MgCu4S5 (I-4)

MgCu4S5 was built from MgZn4S5 (I-4; itself made from ZnS by substitution) by replacing Zn by Cu.

How was it computed?
The geometry is from r2SCAN (VASP, 500 eV cutoff) under symmetry constraints. Values from PBEsol (VASP) and the machine-learned potential PET-MAD-S 1.6 follow a separate relaxation.

Computing times, on virtual CPUs of a shared server
Method | k-points | One run
r2SCAN (VASP) | 7×7×7 | not given
r2SCAN (GPAW) | 7×7×7 | 5 min on 8 CPUs
PBEsol (VASP) | 7×7×7 | not given
PET-MAD-S 1.6 | n/a | under 1 s on 1 CPU
One run is the wall time to compute the 10-atom cell from scratch, at fixed geometry with those k-points, plus any analysis of its bands, orbitals and charges, which differs between methods.

The formation energy's elemental references include the S8 molecule. The density of states is a broadened average over interpolated bands, and can be 20% or more from the value at the Fermi level itself.

What does the calculation predict?
Property | r2SCAN | PBEsol | PET-MAD-S 1.6
Formation energy (eV/atom) | −0.507 | −0.411 | −0.516
Volume per atom (Å³) | 18.26 | 17.93 | 18.19
Bulk modulus (GPa) | n/a | n/a | 83
Density of states at E_F (states/eV per atom) | 0.72 | 0.71 | n/a

It has no band gap in r2SCAN, and the states at the Fermi level are mainly Cu d and S p.

What is known of its stability?
At 0 K, PET-MAD-S 1.6 finds no imaginary vibration in a supercell of 80 atoms.

Where are the atoms?
The crystal is tetragonal (I-4). Its primitive cell in POSCAR format:
MgCu4S5
1.0
-4.182 4.182 2.6105
4.182 -4.182 2.6105
4.182 4.182 -2.6105
Mg S Cu
1 5 4
Direct
0 0 0
0.75 0.25 0.5
0.3771 0.4826 0.3204
0.9434 0.6229 0.1055
0.5174 0.8379 0.8945
0.1621 0.0566 0.6796
0.7987 0.5934 0.4025
0.4066 0.8091 0.2054
0.6038 0.2013 0.7946
0.1909 0.3962 0.5975